Relaxed structures: SnGe

The crystal structure of SnGe at 6 GPa was changed from Pmma to NiAs type, zinc blende or wurtzite. The composition was held, and the atoms and the lattice relaxed at 6 GPa within each structure's symmetry.

SnGe (Pmma), at 6 GPa, relaxed in LDA (GPAW):
{"group": "Pmma", "cell": {"a": 4.128, "b": 4.162, "c": 5.916}, "sites": [["Ge", "2e", 0.25, 0, 0.8912], ["Sn", "2f", 0.25, 0.5, 0.6437]]}

SnGe (Pmma), at 6 GPa, relaxed in MS2 (VASP):
{"group": "Pmma", "cell": {"a": 4.164, "b": 4.212, "c": 5.982}, "sites": [["Ge", "2e", 0.25, 0, 0.891], ["Sn", "2f", 0.25, 0.5, 0.6439]]}

SnGe (P63/mmc), at 6 GPa, relaxed in PBEsol (Quantum ESPRESSO):
{"group": "P6_3/mmc", "cell": {"a": 3.717, "c": 7.191}, "sites": [["Ge", "2c", "1/3", "2/3", 0.25], ["Sn", "2a", 0, 0, 0]]}

SnGe (P63/mmc), at 6 GPa, relaxed in LDA (GPAW):
{"group": "P6_3/mmc", "cell": {"a": 3.698, "c": 7.116}, "sites": [["Ge", "2c", "1/3", "2/3", 0.25], ["Sn", "2a", 0, 0, 0]]}

SnGe (P63/mmc), at 6 GPa, relaxed in MS2 (VASP):
{"group": "P6_3/mmc", "cell": {"a": 3.718, "c": 7.193}, "sites": [["Ge", "2c", "1/3", "2/3", 0.25], ["Sn", "2a", 0, 0, 0]]}

SnGe (F-43m), at 6 GPa, relaxed in PBEsol (Quantum ESPRESSO):
{"group": "F-43m", "cell": {"a": 5.925}, "sites": [["Ge", "4d", 0.25, 0.25, 0.75], ["Sn", "4a", 0, 0, 0]]}

SnGe (F-43m), at 6 GPa, relaxed in LDA (GPAW):
{"group": "F-43m", "cell": {"a": 5.878}, "sites": [["Ge", "4d", 0.25, 0.25, 0.75], ["Sn", "4a", 0, 0, 0]]}

SnGe (F-43m), at 6 GPa, relaxed in MS2 (VASP):
{"group": "F-43m", "cell": {"a": 5.942}, "sites": [["Ge", "4d", 0.25, 0.25, 0.75], ["Sn", "4a", 0, 0, 0]]}

SnGe (P63mc), at 6 GPa, relaxed in PBEsol (Quantum ESPRESSO):
{"group": "P6_3mc", "cell": {"a": 4.177, "c": 6.879}, "sites": [["Ge", "2b", "1/3", "2/3", 0.375], ["Sn", "2b", "1/3", "2/3", 0.001]]}

SnGe (P63mc), at 6 GPa, relaxed in LDA (GPAW):
{"group": "P6_3mc", "cell": {"a": 4.142, "c": 6.823}, "sites": [["Ge", "2b", "1/3", "2/3", 0.375], ["Sn", "2b", "1/3", "2/3", 0.001]]}

SnGe (P63mc), at 6 GPa, relaxed in MS2 (VASP):
{"group": "P6_3mc", "cell": {"a": 4.187, "c": 6.897}, "sites": [["Ge", "2b", "1/3", "2/3", 0.375], ["Sn", "2b", "1/3", "2/3", 0.001]]}
